Relaxed structures from a DFT study of interstitial N in BeO (P63mc)

They can include metastable forms and reference structures, such as a clean host or a free molecule. Learned potentials proposed many of the starting structures, and made any amorphous part.

A periodic cell (Be52NO52, charge -1), relaxed in DD-RSH-CAM:
105
Lattice="6.7271 6.991 0 -2.6908 9.3213 0 4.0363 2.3303 8.741" pbc="T T T"
Be 5.372 6.207 0.014
Be -1.34 8.542 0.013
Be 1.358 8.549 0.009
Be 4.059 8.549 0.019
Be -0.027 10.868 0.02
Be 2.691 10.871 0.011
Be 1.335 13.199 0.011
Be 4.029 13.217 0.014
O 6.729 9.118 1.185
O 1.404 3.992 1.642
O 5.329 10.995 1.639
O 4.016 3.837 1.662
O 5.31 6.102 1.655
O 0.016 6.209 1.657
O 2.701 6.238 1.662
O -1.279 8.428 1.651
O 1.356 8.542 1.665
O 4.045 8.539 1.67
O -0.002 10.839 1.669
O 2.693 10.863 1.66
O 4.014 13.216 1.661
Be 6.728 10.335 2.101
Be 2.666 3.084 2.189
Be 4.002 5.38 2.19
Be 1.375 5.478 2.19
Be 0.032 7.724 2.198
Be 2.698 7.78 2.193
N 6.731 8.134 2.154
Be 1.357 10.094 2.198
Be 4.059 10.102 2.19
Be 2.685 12.418 2.191
Be 5.358 12.481 2.194
Be 4.027 14.761 2.188
Be 5.263 7.598 2.284
Be -1.227 9.917 2.29
O 2.676 3.08 3.844
O 1.347 5.442 3.844
O 4.013 5.398 3.849
O 2.674 7.772 3.846
Be 6.728 8.511 3.757
O 1.371 10.089 3.85
O 4.05 10.094 3.842
O 6.725 10.162 3.773
O 2.69 12.417 3.843
O 5.378 12.442 3.849
O 4.037 14.754 3.847
O 0.016 7.737 3.859
O 5.262 7.685 3.928
O 8.19 7.673 3.939
Be 1.334 3.874 4.365
Be 4.019 3.861 4.369
Be 2.68 6.217 4.363
Be 5.372 6.189 4.405
Be 1.342 8.537 4.383
Be 4.021 8.532 4.41
Be 0.016 10.849 4.415
Be 2.704 10.862 4.374
Be 5.393 10.87 4.373
Be 4.035 13.204 4.374
Be 6.732 13.195 4.386
Be 5.397 15.502 4.43
O 4.033 3.883 6.016
O 2.67 6.236 5.992
O 5.403 6.208 6.018
O 1.336 8.549 6.036
O 9.434 8.543 6.049
O 4.022 8.555 6.046
O 2.694 10.869 6.023
O 5.386 10.876 6.026
O 8.074 10.88 6.014
O 4.037 13.199 6.022
O 6.725 13.199 6.039
O 6.737 8.553 6.137
O 5.382 15.505 6.064
Be 2.676 3.097 6.545
Be 4.035 5.49 6.483
Be 5.421 7.796 6.54
Be 2.698 12.418 6.541
Be 2.686 7.784 6.561
Be 8.042 7.778 6.555
Be 1.344 10.101 6.574
Be 4.046 10.099 6.563
Be 6.735 10.065 6.556
Be 5.381 12.421 6.565
Be 8.072 12.425 6.552
Be 4.033 14.75 6.572
Be 6.724 14.755 6.579
O 4.026 5.571 8.048
O 6.714 5.431 8.22
O 2.678 7.805 8.204
O 5.383 7.795 8.215
O 8.076 7.753 8.229
O 4.049 10.109 8.208
O 6.74 10.124 8.232
O 9.411 10.096 8.181
O 2.691 12.423 8.176
O 5.378 12.433 8.219
O 8.08 12.437 8.208
O 6.727 14.754 8.226
O 8.074 17.094 8.223
Be 4.031 3.987 8.51
Be 5.379 6.253 8.713
Be 4.045 8.557 8.739
Be 6.734 8.559 8.73
Be 9.413 13.246 8.713

A periodic cell (Be52NO52, charge -2, net moment 1 μB), relaxed in DD-RSH-CAM:
105
Lattice="6.7271 6.991 0 -2.6908 9.3213 0 4.0363 2.3303 8.741" pbc="T T T"
Be 1.36 8.523 0.022
Be 4.068 8.532 0.019
Be 0.001 10.886 0.014
Be 2.69 10.87 0.006
Be 5.403 10.884 0.004
Be 5.519 6.229 0.142
Be -1.368 8.615 0.134
Be 0.03 1.353 0.184
N 4.207 16.01 1.365
O -0.629 8.715 1.538
O 0.032 10.96 1.639
O 3.963 13.236 1.643
O 3.975 3.849 1.662
O 1.343 3.954 1.661
O 4.974 6.118 1.728
O -0.011 6.218 1.654
O 2.588 6.206 1.662
O 1.581 8.534 1.667
O 4.113 8.56 1.652
O 6.696 8.866 1.694
O 2.697 10.885 1.651
O 5.341 10.983 1.661
Be -1.383 10.021 2.127
Be 2.652 3.102 2.181
Be 3.821 5.358 2.239
Be 1.299 5.455 2.185
Be 0.223 7.738 2.207
Be 5.528 7.731 2.16
Be 2.817 7.753 2.185
Be 1.344 10.089 2.155
Be 4.057 10.108 2.171
Be 6.703 10.26 2.207
Be 2.649 12.423 2.174
Be 5.329 12.51 2.178
Be 3.71 14.781 2.18
O 5.4 7.759 3.842
O 8.064 7.757 3.825
O 1.341 10.087 3.826
O 4.039 10.101 3.835
O 2.666 12.425 3.837
O 5.358 12.456 3.844
O 3.986 14.747 3.838
O 2.662 3.104 3.853
O 1.324 5.444 3.861
O 3.966 5.401 3.897
O 0.034 7.745 3.854
O 2.724 7.751 3.852
O 6.716 10.153 3.878
Be 6.732 8.554 4.346
Be 5.368 15.529 4.321
Be 1.335 3.892 4.398
Be 4.005 3.865 4.402
Be 2.67 6.21 4.408
Be 5.35 6.208 4.373
Be 1.363 8.535 4.365
Be 4.058 8.538 4.361
Be -0.02 10.862 4.351
Be 2.683 10.87 4.36
Be 5.371 10.895 4.381
Be 4.011 13.214 4.37
Be 6.715 13.206 4.388
O 4.029 3.872 6.036
O 2.672 6.214 6.042
O 5.372 6.212 6.019
O 1.344 8.523 5.994
O 4.036 8.538 6.008
O 6.725 8.548 6.011
O 9.408 8.537 5.999
O 2.691 10.871 5.995
O 5.381 10.882 6.022
O 8.077 10.876 6.044
O 4.034 13.205 6.014
O 6.717 13.195 6.036
O 5.377 15.525 5.996
Be 1.34 10.08 6.535
Be 6.717 14.755 6.55
Be 2.699 3.088 6.586
Be 4.028 5.433 6.597
Be 2.687 7.768 6.56
Be 5.381 7.768 6.554
Be 8.074 7.762 6.569
Be 4.035 10.095 6.565
Be 6.731 10.093 6.566
Be 2.689 12.426 6.567
Be 5.371 12.423 6.574
Be 8.069 12.424 6.583
Be 4.03 14.76 6.551
O 8.057 17 8.098
O 6.717 5.447 8.19
O 4.031 5.496 8.19
O 8.046 7.741 8.188
O 2.684 7.773 8.201
O 5.381 7.772 8.191
O 4.088 10.062 8.156
O 6.754 10.089 8.201
O 9.419 10.086 8.213
O 5.391 12.42 8.216
O 8.076 12.429 8.22
O 2.732 12.466 8.162
O 6.707 14.741 8.198
Be 5.353 6.218 8.734
Be 6.735 8.53 8.739
Be 4.037 8.564 8.725
Be 5.357 15.547 8.736
Be 8.056 15.544 8.714

A periodic cell (Be52NO52, charge -3), relaxed in DD-RSH-CAM:
105
Lattice="6.7271 6.991 0 -2.6908 9.3213 0 4.0363 2.3303 8.741" pbc="T T T"
Be 1.369 8.503 0
Be 4.074 8.539 0.002
Be 2.689 10.878 0.002
Be 5.412 10.916 0.002
Be 0.004 1.298 0.304
Be 5.603 6.344 0.301
Be -1.56 8.666 0.302
N 6.729 6.986 1.36
O 4.987 5.798 1.636
O -0.777 8.417 1.637
O 4.106 8.558 1.641
O 6.562 9.097 1.638
O -0.024 10.811 1.641
O 2.69 10.877 1.649
O 3.991 13.259 1.64
O 3.911 3.711 1.66
O 1.374 3.953 1.657
O 0.047 6.16 1.657
O 2.619 6.202 1.655
O 1.561 8.526 1.661
O 5.295 11.071 1.663
Be 5.641 7.958 2.128
Be -1.306 9.779 2.129
Be 3.739 14.882 2.128
Be 2.604 2.999 2.177
Be 3.803 5.248 2.214
Be 1.346 5.438 2.18
Be 0.284 7.66 2.216
Be 2.83 7.745 2.171
Be 1.357 10.064 2.159
Be 4.061 10.128 2.157
Be 6.683 10.396 2.214
Be 2.652 12.437 2.158
Be 5.334 12.561 2.174
O 8.077 7.73 3.825
O 2.739 7.756 3.847
O 5.41 7.788 3.818
O 1.356 10.081 3.833
O 4.048 10.115 3.83
O 2.672 12.428 3.832
O 4.003 14.769 3.821
O 2.656 3.072 3.856
O 1.345 5.439 3.862
O 3.967 5.389 3.884
O 0.078 7.732 3.884
O 6.72 10.182 3.879
O 5.371 12.478 3.853
Be 5.36 6.222 4.329
Be 6.744 8.56 4.329
Be 5.384 15.51 4.329
Be 1.342 3.892 4.399
Be 4.007 3.859 4.399
Be 2.685 6.211 4.397
Be 1.383 8.533 4.387
Be 4.071 8.548 4.352
Be -0.015 10.841 4.366
Be 2.692 10.874 4.368
Be 5.377 10.914 4.385
Be 4.014 13.231 4.354
Be 6.736 13.205 4.4
O 4.031 3.875 6.028
O 2.671 6.228 6.026
O 5.383 6.222 5.988
O 1.354 8.542 6.021
O 4.042 8.542 5.997
O 9.413 8.531 6.01
O 6.728 8.562 5.987
O 2.695 10.871 6.006
O 5.385 10.895 6.016
O 8.079 10.888 6.031
O 4.032 13.206 6.005
O 6.726 13.198 6.044
O 5.381 15.508 5.99
Be 5.388 7.772 6.546
Be 4.024 14.754 6.547
Be 2.694 3.094 6.591
Be 4.033 5.453 6.584
Be 2.697 7.782 6.57
Be 8.059 7.75 6.571
Be 1.346 10.103 6.583
Be 4.05 10.096 6.587
Be 6.737 10.099 6.559
Be 2.685 12.423 6.585
Be 5.372 12.429 6.572
Be 8.079 12.433 6.585
Be 6.722 14.763 6.56
O 4.028 5.576 8.145
O 7.953 7.682 8.134
O 4.163 10.04 8.147
O 6.701 5.404 8.185
O 2.679 7.807 8.198
O 5.384 7.768 8.179
O 6.767 10.093 8.191
O 9.385 10.113 8.172
O 2.725 12.444 8.168
O 5.396 12.419 8.21
O 8.077 12.45 8.218
O 6.707 14.752 8.202
O 8.073 17.05 8.166
Be 5.35 6.218 8.716
Be 6.743 8.512 8.715
Be 4.059 8.573 8.719
Be 4.012 13.176 8.74
Be 5.33 15.537 8.735
Be 8.055 15.571 8.738
